Relaxed structures: TaNbWAl9

In TaNbWAl9, one Al atom in 27 (next to 8 Al, 2 Nb, 1 Ta and 1 W) was replaced by Si, Zn or Cd. All runs used one cell of 36 atoms, in which the atoms and the lattice relaxed.

TaNbWAl9 (Fmm2), relaxed in PBEsol:
{"group": "Fmm2", "cell": {"a": 5.394, "b": 8.435, "c": 16.185}, "sites": [["Al", "4a", 0, 0, 0.1658], ["Al", "4a", 0, 0, 0.5], ["Al", "4a", 0, 0, 0.8343], ["Al", "8b", 0.25, 0.25, 0.0829], ["Al", "8b", 0.25, 0.25, 0.2501], ["Al", "8b", 0.25, 0.25, 0.417], ["Nb", "4a", 0, 0, 0.6659], ["Ta", "4a", 0, 0, 0.3335], ["W", "4a", 0, 0, 0.0007]]}

TaNbWAl9 (Fmm2), relaxed in r2SCAN+SOC:
{"group": "Fmm2", "cell": {"a": 5.404, "b": 8.433, "c": 16.214}, "sites": [["Al", "4a", 0, 0, 0.1659], ["Al", "4a", 0, 0, 0.4999], ["Al", "4a", 0, 0, 0.8342], ["Al", "8b", 0.25, 0.25, 0.0829], ["Al", "8b", 0.25, 0.25, 0.2501], ["Al", "8b", 0.25, 0.25, 0.417], ["Nb", "4a", 0, 0, 0.6656], ["Ta", "4a", 0, 0, 0.3337], ["W", "4a", 0, 0, 0.0006]]}

TaNbWAl9 (Fmm2), relaxed in HSE06:
{"group": "Fmm2", "cell": {"a": 5.397, "b": 8.454, "c": 16.195}, "sites": [["Al", "4a", 0, 0, 0.166], ["Al", "4a", 0, 0, 0.5001], ["Al", "4a", 0, 0, 0.8339], ["Al", "8b", 0.25, 0.25, 0.0829], ["Al", "8b", 0.25, 0.25, 0.25], ["Al", "8b", 0.25, 0.25, 0.417], ["Nb", "4a", 0, 0, 0.6654], ["Ta", "4a", 0, 0, 0.334], ["W", "4a", 0, 0, 0.0005]]}

TaNbWAl9 (Fmm2), relaxed in HSEsol:
{"group": "Fmm2", "cell": {"a": 5.369, "b": 8.413, "c": 16.112}, "sites": [["Al", "4a", 0, 0, 0.166], ["Al", "4a", 0, 0, 0.5001], ["Al", "4a", 0, 0, 0.8339], ["Al", "8b", 0.25, 0.25, 0.0829], ["Al", "8b", 0.25, 0.25, 0.25], ["Al", "8b", 0.25, 0.25, 0.417], ["Nb", "4a", 0, 0, 0.6654], ["Ta", "4a", 0, 0, 0.334], ["W", "4a", 0, 0, 0.0005]]}

Si substituting for Al (next to 8 Al, 2 Nb, 1 Ta and 1 W) in TaNbWAl9 (Fmm2), 1 in 27, relaxed in r2SCAN:
{"group": "Fmm2", "cell": {"a": 8.454, "b": 16.166, "c": 16.168}, "sites": [["Al", "4a", 0, 0, 0.4987], ["Al", "4a", 0, 0, 0.836], ["Al", "8b", 0.25, 0.25, 0.0827], ["Al", "8b", 0.25, 0.25, 0.2499], ["Al", "8b", 0.25, 0.25, 0.4168], ["Al", "8c", 0, 0.1665, 0.3343], ["Al", "8c", 0, 0.1666, 0.9996], ["Al", "8c", 0, 0.1678, 0.6656], ["Al", "16e", 0.2477, 0.0831, 0.7499], ["Al", "16e", 0.248, 0.083, 0.5832], ["Al", "16e", 0.2498, 0.0834, 0.9171], ["Nb", "4a", 0, 0, 0.6658], ["Nb", "8c", 0, 0.1623, 0.1657], ["Si", "4a", 0, 0, 0.1664], ["Ta", "4a", 0, 0, 0.3295], ["Ta", "8c", 0, 0.1672, 0.8333], ["W", "4a", 0, 0, 0.0066], ["W", "8c", 0, 0.1668, 0.5003]]}

Si substituting for Al (next to 8 Al, 2 Nb, 1 Ta and 1 W) in TaNbWAl9 (Fmm2), 1 in 27, relaxed in PBEsol:
{"group": "Fmm2", "cell": {"a": 8.451, "b": 16.141, "c": 16.143}, "sites": [["Al", "4a", 0, 0, 0.4985], ["Al", "4a", 0, 0, 0.8363], ["Al", "8b", 0.25, 0.25, 0.0827], ["Al", "8b", 0.25, 0.25, 0.2498], ["Al", "8b", 0.25, 0.25, 0.4168], ["Al", "8c", 0, 0.1664, 0.3343], ["Al", "8c", 0, 0.1666, 0.9997], ["Al", "8c", 0, 0.168, 0.6654], ["Al", "16e", 0.2476, 0.083, 0.7498], ["Al", "16e", 0.248, 0.083, 0.5834], ["Al", "16e", 0.2499, 0.0835, 0.9171], ["Nb", "4a", 0, 0, 0.6659], ["Nb", "8c", 0, 0.162, 0.166], ["Si", "4a", 0, 0, 0.1663], ["Ta", "4a", 0, 0, 0.329], ["Ta", "8c", 0, 0.1673, 0.8331], ["W", "4a", 0, 0, 0.0071], ["W", "8c", 0, 0.1669, 0.5003]]}

Si substituting for Al (next to 8 Al, 2 Nb, 1 Ta and 1 W) in TaNbWAl9 (Fmm2), 1 in 27, relaxed in r2SCAN+SOC:
{"group": "Fmm2", "cell": {"a": 8.45, "b": 16.167, "c": 16.169}, "sites": [["Al", "4a", 0, 0, 0.4986], ["Al", "4a", 0, 0, 0.8361], ["Al", "8b", 0.25, 0.25, 0.0827], ["Al", "8b", 0.25, 0.25, 0.2499], ["Al", "8b", 0.25, 0.25, 0.4168], ["Al", "8c", 0, 0.1665, 0.3342], ["Al", "8c", 0, 0.1666, 0.9996], ["Al", "8c", 0, 0.1679, 0.6656], ["Al", "16e", 0.2477, 0.083, 0.7499], ["Al", "16e", 0.2481, 0.083, 0.5832], ["Al", "16e", 0.2498, 0.0834, 0.9171], ["Nb", "4a", 0, 0, 0.6657], ["Nb", "8c", 0, 0.1623, 0.1657], ["Si", "4a", 0, 0, 0.1664], ["Ta", "4a", 0, 0, 0.3294], ["Ta", "8c", 0, 0.1672, 0.8333], ["W", "4a", 0, 0, 0.0067], ["W", "8c", 0, 0.1668, 0.5003]]}

Si substituting for Al (next to 8 Al, 2 Nb, 1 Ta and 1 W) in TaNbWAl9 (Fmm2), 1 in 27, relaxed in HSE06:
{"group": "Fmm2", "cell": {"a": 8.469, "b": 16.149, "c": 16.152}, "sites": [["Al", "4a", 0, 0, 0.1641], ["Al", "4a", 0, 0, 0.501], ["Al", "8b", 0.25, 0.25, 0.0832], ["Al", "8b", 0.25, 0.25, 0.2502], ["Al", "8b", 0.25, 0.25, 0.4174], ["Al", "8c", 0, 0.1665, 0.0002], ["Al", "8c", 0, 0.1666, 0.6661], ["Al", "8c", 0, 0.1678, 0.3344], ["Al", "16e", 0.2478, 0.083, 0.2502], ["Al", "16e", 0.2482, 0.083, 0.4166], ["Al", "16e", 0.2497, 0.0835, 0.0829], ["Nb", "4a", 0, 0, 0.3345], ["Nb", "8c", 0, 0.1623, 0.8347], ["Si", "4a", 0, 0, 0.8335], ["Ta", "4a", 0, 0, 0.6703], ["Ta", "8c", 0, 0.1672, 0.1665], ["W", "4a", 0, 0, 0.993], ["W", "8c", 0, 0.1666, 0.4997]]}

Zn substituting for Al (next to 8 Al, 2 Nb, 1 Ta and 1 W) in TaNbWAl9 (Fmm2), 1 in 27, relaxed in r2SCAN:
{"group": "Fmm2", "cell": {"a": 8.44, "b": 16.188, "c": 16.193}, "sites": [["Al", "4a", 0, 0, 0.5005], ["Al", "4a", 0, 0, 0.8334], ["Al", "8b", 0.25, 0.25, 0.083], ["Al", "8b", 0.25, 0.25, 0.2501], ["Al", "8b", 0.25, 0.25, 0.417], ["Al", "8c", 0, 0.1662, 0.0004], ["Al", "8c", 0, 0.1663, 0.6659], ["Al", "8c", 0, 0.1664, 0.3336], ["Al", "16e", 0.2479, 0.083, 0.0832], ["Al", "16e", 0.2483, 0.0831, 0.2499], ["Al", "16e", 0.25, 0.0832, 0.417], ["Nb", "4a", 0, 0, 0.6656], ["Nb", "8c", 0, 0.1678, 0.1657], ["Ta", "4a", 0, 0, 0.3349], ["Ta", "8c", 0, 0.1667, 0.8342], ["W", "4a", 0, 0, 0.9987], ["W", "8c", 0, 0.1668, 0.5002], ["Zn", "4a", 0, 0, 0.1662]]}

Zn substituting for Al (next to 8 Al, 2 Nb, 1 Ta and 1 W) in TaNbWAl9 (Fmm2), 1 in 27, relaxed in PBEsol:
{"group": "Fmm2", "cell": {"a": 8.435, "b": 16.159, "c": 16.161}, "sites": [["Al", "4a", 0, 0, 0.1666], ["Al", "4a", 0, 0, 0.4994], ["Al", "8b", 0.25, 0.25, 0.083], ["Al", "8b", 0.25, 0.25, 0.25], ["Al", "8b", 0.25, 0.25, 0.4169], ["Al", "8c", 0, 0.1662, 0.3341], ["Al", "8c", 0, 0.1662, 0.9995], ["Al", "8c", 0, 0.1664, 0.6664], ["Al", "16e", 0.2477, 0.0829, 0.9167], ["Al", "16e", 0.2481, 0.083, 0.7502], ["Al", "16e", 0.2499, 0.0832, 0.583], ["Nb", "4a", 0, 0, 0.3342], ["Nb", "8c", 0, 0.1678, 0.8342], ["Ta", "4a", 0, 0, 0.6653], ["Ta", "8c", 0, 0.1667, 0.1661], ["W", "4a", 0, 0, 0.0011], ["W", "8c", 0, 0.1668, 0.4997], ["Zn", "4a", 0, 0, 0.8339]]}

Zn substituting for Al (next to 8 Al, 2 Nb, 1 Ta and 1 W) in TaNbWAl9 (Fmm2), 1 in 27, relaxed in r2SCAN+SOC:
{"group": "Fmm2", "cell": {"a": 8.435, "b": 16.191, "c": 16.195}, "sites": [["Al", "4a", 0, 0, 0.5005], ["Al", "4a", 0, 0, 0.8334], ["Al", "8b", 0.25, 0.25, 0.083], ["Al", "8b", 0.25, 0.25, 0.2501], ["Al", "8b", 0.25, 0.25, 0.417], ["Al", "8c", 0, 0.1662, 0.0005], ["Al", "8c", 0, 0.1662, 0.666], ["Al", "8c", 0, 0.1664, 0.3336], ["Al", "16e", 0.2479, 0.083, 0.0832], ["Al", "16e", 0.2483, 0.0831, 0.2499], ["Al", "16e", 0.25, 0.0832, 0.417], ["Nb", "4a", 0, 0, 0.6656], ["Nb", "8c", 0, 0.1678, 0.1657], ["Ta", "4a", 0, 0, 0.3349], ["Ta", "8c", 0, 0.1667, 0.8342], ["W", "4a", 0, 0, 0.9988], ["W", "8c", 0, 0.1668, 0.5002], ["Zn", "4a", 0, 0, 0.1663]]}

Zn substituting for Al (next to 8 Al, 2 Nb, 1 Ta and 1 W) in TaNbWAl9 (Fmm2), 1 in 27, relaxed in HSE06:
{"group": "Fmm2", "cell": {"a": 8.456, "b": 16.175, "c": 16.184}, "sites": [["Al", "4a", 0, 0, 0.5006], ["Al", "4a", 0, 0, 0.8332], ["Al", "8b", 0.25, 0.25, 0.0831], ["Al", "8b", 0.25, 0.25, 0.25], ["Al", "8b", 0.25, 0.25, 0.4171], ["Al", "8c", 0, 0.1662, 0.0007], ["Al", "8c", 0, 0.1662, 0.666], ["Al", "8c", 0, 0.1664, 0.3334], ["Al", "16e", 0.2478, 0.083, 0.0832], ["Al", "16e", 0.2482, 0.0831, 0.2499], ["Al", "16e", 0.25, 0.0832, 0.917], ["Nb", "4a", 0, 0, 0.6653], ["Nb", "8c", 0, 0.1682, 0.1655], ["Ta", "4a", 0, 0, 0.3354], ["Ta", "8c", 0, 0.1668, 0.8344], ["W", "4a", 0, 0, 0.9984], ["W", "8c", 0, 0.1668, 0.5002], ["Zn", "4a", 0, 0, 0.1662]]}

Cd substituting for Al (next to 8 Al, 2 Nb, 1 Ta and 1 W) in TaNbWAl9 (Fmm2), 1 in 27, relaxed in r2SCAN:
{"group": "Fmm2", "cell": {"a": 8.458, "b": 16.265, "c": 16.275}, "sites": [["Al", "4a", 0, 0, 0.5011], ["Al", "4a", 0, 0, 0.8324], ["Al", "8b", 0.25, 0.25, 0.0831], ["Al", "8b", 0.25, 0.25, 0.2502], ["Al", "8b", 0.25, 0.25, 0.4172], ["Al", "8c", 0, 0.1655, 0.6661], ["Al", "8c", 0, 0.1661, 0.0006], ["Al", "8c", 0, 0.1664, 0.3338], ["Al", "16e", 0.2497, 0.084, 0.2509], ["Al", "16e", 0.2498, 0.084, 0.0821], ["Al", "16e", 0.2499, 0.083, 0.917], ["Cd", "4a", 0, 0, 0.1657], ["Nb", "4a", 0, 0, 0.6655], ["Nb", "8c", 0, 0.1714, 0.1659], ["Ta", "4a", 0, 0, 0.3381], ["Ta", "8c", 0, 0.1667, 0.8344], ["W", "4a", 0, 0, 0.9942], ["W", "8c", 0, 0.1668, 0.5004]]}

Cd substituting for Al (next to 8 Al, 2 Nb, 1 Ta and 1 W) in TaNbWAl9 (Fmm2), 1 in 27, relaxed in PBEsol:
{"group": "Fmm2", "cell": {"a": 8.452, "b": 16.234, "c": 16.24}, "sites": [["Al", "4a", 0, 0, 0.5013], ["Al", "4a", 0, 0, 0.8322], ["Al", "8b", 0.25, 0.25, 0.0833], ["Al", "8b", 0.25, 0.25, 0.2502], ["Al", "8b", 0.25, 0.25, 0.4172], ["Al", "8c", 0, 0.1654, 0.6661], ["Al", "8c", 0, 0.1661, 0.0007], ["Al", "8c", 0, 0.1665, 0.3339], ["Al", "16e", 0.2493, 0.084, 0.2507], ["Al", "16e", 0.2494, 0.084, 0.0822], ["Al", "16e", 0.2498, 0.083, 0.9169], ["Cd", "4a", 0, 0, 0.1655], ["Nb", "4a", 0, 0, 0.6657], ["Nb", "8c", 0, 0.1715, 0.1661], ["Ta", "4a", 0, 0, 0.3379], ["Ta", "8c", 0, 0.1666, 0.8341], ["W", "4a", 0, 0, 0.9941], ["W", "8c", 0, 0.1668, 0.5005]]}

Cd substituting for Al (next to 8 Al, 2 Nb, 1 Ta and 1 W) in TaNbWAl9 (Fmm2), 1 in 27, relaxed in r2SCAN+SOC:
{"group": "Fmm2", "cell": {"a": 8.452, "b": 16.267, "c": 16.277}, "sites": [["Al", "4a", 0, 0, 0.1677], ["Al", "4a", 0, 0, 0.4989], ["Al", "8b", 0.25, 0.25, 0.0828], ["Al", "8b", 0.25, 0.25, 0.2497], ["Al", "8b", 0.25, 0.25, 0.4168], ["Al", "8c", 0, 0.1655, 0.3339], ["Al", "8c", 0, 0.1661, 0.9994], ["Al", "8c", 0, 0.1664, 0.6662], ["Al", "16e", 0.2497, 0.084, 0.7491], ["Al", "16e", 0.2498, 0.084, 0.9179], ["Al", "16e", 0.2499, 0.0831, 0.0831], ["Cd", "4a", 0, 0, 0.8343], ["Nb", "4a", 0, 0, 0.3345], ["Nb", "8c", 0, 0.1714, 0.8341], ["Ta", "4a", 0, 0, 0.6619], ["Ta", "8c", 0, 0.1667, 0.1656], ["W", "4a", 0, 0, 0.0058], ["W", "8c", 0, 0.1668, 0.4996]]}

Cd substituting for Al (next to 8 Al, 2 Nb, 1 Ta and 1 W) in TaNbWAl9 (Fmm2), 1 in 27, relaxed in HSE06:
{"group": "Fmm2", "cell": {"a": 8.472, "b": 16.248, "c": 16.262}, "sites": [["Al", "4a", 0, 0, 0.1678], ["Al", "4a", 0, 0, 0.4989], ["Al", "8b", 0.25, 0.25, 0.0828], ["Al", "8b", 0.25, 0.25, 0.2499], ["Al", "8b", 0.25, 0.25, 0.4167], ["Al", "8c", 0, 0.1656, 0.3339], ["Al", "8c", 0, 0.1661, 0.9992], ["Al", "8c", 0, 0.1664, 0.6664], ["Al", "16e", 0.2495, 0.084, 0.7492], ["Al", "16e", 0.2496, 0.0841, 0.9179], ["Al", "16e", 0.2498, 0.083, 0.083], ["Cd", "4a", 0, 0, 0.8343], ["Nb", "4a", 0, 0, 0.3348], ["Nb", "8c", 0, 0.1715, 0.8343], ["Ta", "4a", 0, 0, 0.6616], ["Ta", "8c", 0, 0.1668, 0.1654], ["W", "4a", 0, 0, 0.006], ["W", "8c", 0, 0.1667, 0.4996]]}

Cd substituting for Al (next to 8 Al, 2 Nb, 1 Ta and 1 W) in TaNbWAl9 (Fmm2), 1 in 27, relaxed in HSEsol:
{"group": "Fmm2", "cell": {"a": 8.429, "b": 16.162, "c": 16.174}, "sites": [["Al", "4a", 0, 0, 0.5012], ["Al", "4a", 0, 0, 0.8322], ["Al", "8b", 0.25, 0.25, 0.0833], ["Al", "8b", 0.25, 0.25, 0.2501], ["Al", "8b", 0.25, 0.25, 0.4172], ["Al", "8c", 0, 0.1655, 0.6661], ["Al", "8c", 0, 0.1662, 0.0007], ["Al", "8c", 0, 0.1664, 0.3336], ["Al", "16e", 0.2493, 0.084, 0.2507], ["Al", "16e", 0.2493, 0.084, 0.0822], ["Al", "16e", 0.2498, 0.083, 0.917], ["Cd", "4a", 0, 0, 0.1658], ["Nb", "4a", 0, 0, 0.6653], ["Nb", "8c", 0, 0.1714, 0.1658], ["Ta", "4a", 0, 0, 0.3382], ["Ta", "8c", 0, 0.1667, 0.8345], ["W", "4a", 0, 0, 0.9942], ["W", "8c", 0, 0.1667, 0.5004]]}
